In3AgGa4S8 (P4/m)

In3AgGa4S8 was built from InGaS2 (I4/mcm) by replacing 25% of the In by Ag in an ordered pattern.

We optimised the atoms and lattice with plane-wave r2SCAN in VASP, keeping the symmetry. We then ran the hybrid HSE06 (VASP) on the result. For comparison we relaxed it with PBEsol (VASP).

Computing times, on virtual CPUs of a shared Intel Xeon server
Method | k-points | One run
r2SCAN (VASP) | 5×4×4 | 3 min on 4 CPUs
PBEsol (VASP) | 5×4×4 | 3.5 min on 2 CPUs
HSE06 (VASP) | 6×4×4 | 22 min on 16 CPUs
One run is the wall time to compute the 16-atom cell from scratch, at fixed geometry with those k-points, plus any analysis of its bands, orbitals and charges, which differs between methods. HSE06 (VASP) takes its exact exchange from every second k-point along each axis.

The formation energy's elemental references include the S8 molecule. Optical values are for the mean permittivity over polarisations, from direct transitions, broadened by 0.1 eV or more, and lack excitons, local fields and phonons. They have a k-mesh of their own (8×6×6), which can leave them a few per cent off. The onset of absorption is not the band gap. In tests on known crystals, it was typically 23% too low in PBEsol and 8% too low in r2SCAN. In tests on known crystals, the index and extinction at 193 nm were typically 0.1 off, and at times 0.6. A method whose gap is too narrow can find absorption in a crystal that is really transparent at that wavelength. The density of states is a broadened average over interpolated bands, and can be 20% or more from the value at the Fermi level itself.

Property | r2SCAN | HSE06 | PBEsol
Band gap (eV) | 0.04 | 0.40 | 0.00
Formation energy (eV/atom) | −0.661 | n/a | −0.538
Volume per atom (Å³) | 22.58 | n/a | 21.64
Onset of strong absorption (10 per μm), in eV | 1.20 | n/a | n/a
Reflectance at 589 nm (%) | 19.7 | n/a | 26.2
Refractive index at 589 nm | 2.46 | n/a | 2.97
Extinction coefficient at 193 nm | 1.86 | n/a | 1.90
Density of states within 0.4 eV of E_F (states/eV per atom) | n/a | n/a | 0.08

Its r2SCAN energy of mixing from InGaS2 and AgGaS2 in the I4/mcm structure is +24 meV/atom.

The crystal is tetragonal (P4/m). Its primitive cell in extended XYZ format, in Å:
16
Lattice="0 0 -5.9572 0 7.7873 0 7.7873 0 0" pbc="T T T"
S 5.03 1.292 0
S 1.109 5.254 -2.979
S 6.678 2.533 -2.979
S 2.758 6.495 0
S 2.533 1.109 -2.979
S 6.495 5.03 0
S 1.292 2.758 0
S 5.254 6.678 -2.979
Ga 3.894 0 -4.458
Ga 0 3.894 -1.5
Ga 0 3.894 -4.458
Ga 3.894 0 -1.5
Ag 0 0 -2.979
In 3.894 3.894 0
In 0 0 0
In 3.894 3.894 -2.979